Relaxed structures: IrPt4Ni7

The amount of Co in IrPt4Ni7 was varied, by putting it in place of one Ni atom (site 1 of 4) in cells of 48 and 12 atoms. In each cell the atoms and the lattice relaxed.

IrPt4Ni7 (P-3m1), spin-polarized, relaxed in TM (VASP):
{"group": "P-3m1", "cell": {"a": 2.647, "c": 24.908}, "sites": [["Ir", "1b", 0, 0, 0.5], ["Ni", "1a", 0, 0, 0], ["Ni", "2c", 0, 0, 0.2462], ["Ni", "2d", "1/3", "2/3", 0.1709], ["Ni", "2d", "1/3", "2/3", 0.4173], ["Pt", "2d", "1/3", "2/3", 0.6682], ["Pt", "2d", "1/3", "2/3", 0.9149]]}

IrPt4Ni7 (P-3m1), spin-polarized, relaxed in HSE06 (our DFT code) (doubtful):
{"group": "P-3m1", "cell": {"a": 2.685, "c": 25.487}, "sites": [["Ir", "1b", 0, 0, 0.5], ["Ni", "1a", 0, 0, 0], ["Ni", "2c", 0, 0, 0.2474], ["Ni", "2d", "1/3", "2/3", 0.1692], ["Ni", "2d", "1/3", "2/3", 0.4175], ["Pt", "2d", "1/3", "2/3", 0.6669], ["Pt", "2d", "1/3", "2/3", 0.9156]]}

Co substituting for Ni (site 1 of 4) in IrPt4Ni7 (P-3m1), 3.57% Co, spin-polarized, relaxed in PBEsol (our DFT code):
{"group": "P-3m1", "cell": {"a": 5.294, "c": 24.82}, "sites": [["Co", "1a", 0, 0, 0], ["Ir", "1b", 0, 0, 0.5], ["Ir", "3f", 0, 0.5, 0.5], ["Ni", "2c", 0, 0, 0.2465], ["Ni", "2d", "1/3", "2/3", 0.5818], ["Ni", "2d", "1/3", "2/3", 0.8284], ["Ni", "3e", 0, 0.5, 0], ["Ni", "6i", 0.0007, 0.5004, 0.2465], ["Ni", "6i", 0.1664, 0.3328, 0.1711], ["Ni", "6i", 0.1667, 0.3334, 0.4181], ["Pt", "2d", "1/3", "2/3", 0.0855], ["Pt", "2d", "1/3", "2/3", 0.3323], ["Pt", "6i", 0.1667, 0.3334, 0.6677], ["Pt", "6i", 0.1667, 0.3334, 0.9148]]}

Co substituting for Ni (site 1 of 4) in IrPt4Ni7 (P-3m1), 14.3% Co, spin-polarized, relaxed in PBEsol (our DFT code):
12
Lattice="2.6453 0 0 -1.3227 2.2909 0 0 0 24.8603" pbc="T T T"
Co 0 0 0
Pt 1.323 0.764 2.117
Ni 0 1.527 4.265
Ni 0 0 6.137
Pt 1.323 0.764 8.268
Ni 0 1.527 10.398
Ir 0 0 12.43
Ni 1.323 0.764 14.462
Pt 0 1.527 16.592
Ni 0 0 18.723
Ni 1.323 0.764 20.595
Pt 0 1.527 22.743

Co substituting for Ni (site 1 of 4) in IrPt4Ni7 (P-3m1), 14.3% Co, spin-polarized, relaxed in TM (VASP):
12
Lattice="2.6455 0 0 -1.3227 2.291 0 0 0 24.9595" pbc="T T T"
Co 0 0 0
Pt 1.323 0.764 2.122
Ni 0 1.527 4.271
Ni 0 0 6.152
Pt 1.323 0.764 8.284
Ni 0 1.527 10.42
Ir 0 0 12.48
Ni 1.323 0.764 14.54
Pt 0 1.527 16.675
Ni 0 0 18.808
Ni 1.323 0.764 20.688
Pt 0 1.527 22.838
